Orthorhombic Sb5Ga3As8 from first principles

Sb5Ga3As8 was built from In5Ga3As8 (Pmm2; itself made from InAs by substitution) by rearranging the Ga and In atoms into a pattern of space group Pmm2, then replacing In by Sb.

Structure relaxed by r2SCAN in the program VASP. Relaxed separately: PBEsol (VASP).

Computing times, on virtual CPUs of a shared Intel Xeon server
Method | k-points | One run
r2SCAN (VASP) | 8×4×3 | not given
r2SCAN (GPAW) | 8×4×3 | 27 min on 8 CPUs
PBEsol (VASP) | 8×4×3 | not given
r2SCAN+D3(BJ) (VASP) | 8×4×3 | not given
HSE06 (VASP) | 5×2×2 | not given
One run is the wall time to compute the 16-atom cell from scratch, at fixed geometry with those k-points, plus any analysis of its bands, orbitals and charges, which differs between methods.

A machine-learned potential finds that this structure, once disturbed, distorts and gains at least 128 meV per atom. The density of states is a broadened average over interpolated bands, and can be 20% or more from the value at the Fermi level itself.

data_Sb5Ga3As8
_symmetry_space_group_name_H-M 'Pmm2'
_symmetry_Int_Tables_number 25
_cell_length_a 4.019
_cell_length_b 8.219
_cell_length_c 13.454
_cell_angle_alpha 90
_cell_angle_beta 90
_cell_angle_gamma 90
loop_
_atom_site_label
_atom_site_fract_x
_atom_site_fract_y
_atom_site_fract_z
Ga1 0 0 0.1353
Ga2 0 0.5 0.1176
Sb1 0.5 0.2655 0.3703
As1 0 0.2465 0.0224
As2 0.5 0 0.2475
As3 0.5 0.5 0.2191
As4 0 0.227 0.5065
As5 0.5 0.5 0.693
As6 0.5 0 0.812
Ga3 0 0.5 0.592
Sb2 0 0 0.6799
Sb3 0.5 0.3143 0.8886

In r2SCAN it is unstable against its elements.

Property | r2SCAN | PBEsol
Formation energy (eV/atom) | 0.090 | 0.140
Volume per atom (Å³) | 27.78 | 27.06
Density of states within 0.4 eV of E_F (states/eV per atom) | 0.37 | 0.40

It has no band gap in r2SCAN. The machine-learned potential SevenNet-l3i5 has no result, as its cell changes shape by over a third as it relaxes.